Relaxed structures: Cd3Zn4Te7

The amount of Ga in Cd3Zn4Te7 was varied, by putting it in place of one Zn atom (site 4 of 4) in cells of 42 and 14 atoms. In each cell the atoms and the lattice relaxed.

Ga substituting for Zn (site 4 of 4) in Cd3Zn4Te7 (R3m), 8.33% Ga, relaxed in r2SCAN (doubtful: the k-mesh, or the interpolation on it, may be too coarse):
42
Lattice="-6.703 3.8696 0.0001 0 7.7392 0.0002 0.0001 2.5792 -25.6273" pbc="T T T"
Te -2.148 3.819 -24.673
Te -0.086 7.689 -24.672
Te -4.469 7.837 -24.672
Ga -4.469 5.158 -23.9
Zn 0 5.158 -23.81
Zn -2.235 9.028 -23.81
Te -4.469 5.16 -21.174
Te 0 5.159 -21.174
Te -2.234 9.029 -21.174
Cd -0.01 2.585 -20.072
Cd -2.224 6.455 -20.072
Cd -4.469 10.308 -20.073
Te -6.702 6.449 -17.255
Te -2.235 6.449 -17.255
Te -4.469 10.321 -17.256
Zn -2.234 3.869 -16.434
Zn -4.469 7.741 -16.434
Zn 0 7.739 -16.434
Te -2.235 3.869 -13.787
Te -4.469 7.74 -13.787
Te 0.001 7.739 -13.787
Zn -4.469 5.161 -12.976
Zn -0.001 5.159 -12.976
Zn -2.233 9.028 -12.976
Te -4.469 5.163 -10.329
Te -0.003 5.158 -10.329
Te -2.232 9.028 -10.329
Cd -4.469 10.319 -9.262
Cd 0 2.58 -9.246
Cd -2.234 6.449 -9.246
Te 0 2.579 -6.423
Te -2.234 6.449 -6.423
Te -4.469 10.318 -6.44
Cd -2.24 3.866 -5.346
Cd -4.469 7.744 -5.347
Cd -6.698 11.605 -5.346
Te -2.243 3.864 -2.511
Te -4.469 7.75 -2.511
Te -6.694 11.603 -2.51
Zn -4.469 5.173 -1.72
Zn -0.012 5.152 -1.72
Zn -2.222 9.022 -1.72

Ga substituting for Zn (site 4 of 4) in Cd3Zn4Te7 (R3m), 8.33% Ga, relaxed in PBEsol (doubtful: the k-mesh, or the interpolation on it, may be too coarse):
42
Lattice="-6.644 3.8352 0.0002 0 7.6704 0.0004 0 2.5555 -25.3833" pbc="T T T"
Te -2.128 3.784 -24.442
Te -0.087 7.62 -24.442
Te -4.43 7.767 -24.441
Ga -4.43 5.111 -23.672
Zn 0 5.112 -23.584
Zn -2.215 8.947 -23.583
Te -4.429 5.114 -20.961
Te 0 5.113 -20.968
Te -2.215 8.948 -20.968
Cd -0.01 2.562 -19.878
Cd -2.204 6.397 -19.878
Cd -4.429 10.216 -19.879
Te -6.643 6.392 -17.088
Te -2.215 6.392 -17.088
Te -4.429 10.229 -17.089
Zn -2.214 3.835 -16.281
Zn -4.429 7.672 -16.281
Zn 0 7.67 -16.281
Te -2.215 3.834 -13.652
Te -4.429 7.671 -13.652
Te -6.643 11.505 -13.651
Zn -4.429 5.114 -12.851
Zn -0.001 5.112 -12.851
Zn -2.213 8.947 -12.851
Te -4.429 5.117 -10.224
Te -0.003 5.112 -10.225
Te -2.211 8.947 -10.225
Cd 0 2.556 -9.154
Cd -2.214 6.392 -9.154
Cd -4.429 10.227 -9.171
Te -0.001 2.556 -6.361
Te -2.215 6.391 -6.361
Te -4.43 10.226 -6.378
Cd -2.221 3.83 -5.298
Cd -4.43 7.675 -5.299
Cd -6.639 11.501 -5.298
Te -2.223 3.83 -2.492
Te -4.43 7.68 -2.493
Te -6.636 11.5 -2.492
Zn -4.43 5.125 -1.712
Zn -0.011 5.107 -1.712
Zn -2.205 8.942 -1.712

Ga substituting for Zn (site 4 of 4) in Cd3Zn4Te7 (R3m), 25% Ga, relaxed in r2SCAN:
14
Lattice="-2.2605 3.9154 0 -4.5211 0 0 2.2605 1.3051 25.4145" pbc="T T T"
Te -2.261 1.305 0.972
Ga -4.521 2.61 1.699
Te -4.521 2.61 4.42
Cd -2.261 3.915 5.5
Te -2.261 3.915 8.318
Zn -2.261 1.305 9.108
Te -2.261 1.305 11.76
Zn -4.521 2.61 12.546
Te 0 2.61 15.197
Cd -2.261 3.915 16.231
Te -2.261 3.915 19.062
Cd -2.261 1.305 20.101
Te -2.261 1.305 22.947
Zn 0 2.61 23.686

Ga substituting for Zn (site 4 of 4) in Cd3Zn4Te7 (R3m), 25% Ga, relaxed in PBEsol:
14
Lattice="-2.24 3.8798 0 -4.48 0 0 2.24 1.2933 25.2017" pbc="T T T"
Te -2.24 1.293 0.947
Ga -4.48 2.587 1.695
Te -4.48 2.587 4.4
Cd -2.24 3.88 5.468
Te -2.24 3.88 8.259
Zn -2.24 1.293 9.033
Te -2.24 1.293 11.667
Zn -4.48 2.587 12.443
Te 0 2.587 15.074
Cd -2.24 3.88 16.096
Te -2.24 3.88 18.897
Cd -2.24 1.293 19.923
Te -2.24 1.293 22.74
Zn 0 2.587 23.469
